Crystal record: LuCoFeO4 (R3m)

LuCoFeO4 was built from LuCoMnO4 (R3m; itself made from LuFe2O4 by substitution) by replacing Mn by Fe.

Method
Structure relaxed by PBE in the program VASP. Also run on that structure: r2SCAN (VASP). Relaxed separately: the machine-learned potential PET-OMat-S.

Computing times, on virtual CPUs of a shared server
Method | k-points | One run
PBE (VASP) | 12×12×12 | 4.5 min on 16 CPUs
r2SCAN (VASP) | 12×12×12 | 33 min on 16 CPUs
PET-OMat-S | n/a | under 1 s on 1 CPU
One run is the wall time to compute the 7-atom cell from scratch, at fixed geometry with those k-points, plus any analysis of its bands, orbitals and charges, which differs between methods.

The density of states is a broadened average over interpolated bands, and can be 20% or more from the value at the Fermi level itself. PBE often misses the gap of magnetic compounds like this one. PBE (VASP): With the Lu_3 pseudopotential, Lu's bonds to O and F come out up to about 1% shorter than in all-electron runs with the same functional, and volumes up to 4% smaller. The spins were started parallel, and another order may lie lower.

Structure
The crystal is trigonal (R3m). Its primitive cell in extended XYZ format, in Å:
7
Lattice="-3.4354 0 0 1.7177 -2.9751 0 1.7177 0.9917 8.361" pbc="T T T"
O 0 0 7.322
O 0 -1.983 1.006
O 0 0 3.257
O 0 -1.983 5.223
Fe 0 0 5.336
Co 0 -1.983 2.957
Lu 0 -1.983 8.344

Properties
Property | Method and value
Formation energy (eV/atom) | PBE gives −1.919
Spin moment per atom (μB) | PBE gives 1.14, r2SCAN gives 1.14
Volume per atom (Å³) | PBE gives 12.21, PET-OMat-S gives 12.42
Bulk modulus (GPa) | PET-OMat-S gives 150
Density of states at E_F (states/eV per atom) | PBE gives 0.52, r2SCAN gives 0.32

It has no band gap in PBE, and the states at the Fermi level are mainly Co d and Fe d. In Quantum ESPRESSO, PBE gives a density of states at E_F of 0.44 states/eV per atom.

Stability
At 0 K, PET-OMat-S finds no imaginary vibration in a supercell of 28 atoms.